Relaxed structures: Cs6AuCuO2

In Cs6AuCuO2, every Cs atom was replaced by K or Rb. Each began in the structure of Cs6AuCuO2, and the atoms and the lattice relaxed within its symmetry.

Rb6AuCuO2 (P-6m2), held on the lattice of Cs6AuCuO2, relaxed in PBEsol (VASP):
{"group": "P-6m2", "cell": {"a": 7.765, "c": 7.014}, "sites": [["Au", "1d", "1/3", "2/3", 0.5], ["Cu", "1e", "2/3", "1/3", 0], ["O", "2g", 0, 0, 0.2495], ["Rb", "3j", 0.1506, 0.3011, 0], ["Rb", "3k", 0.3005, 0.1503, 0.5]]}
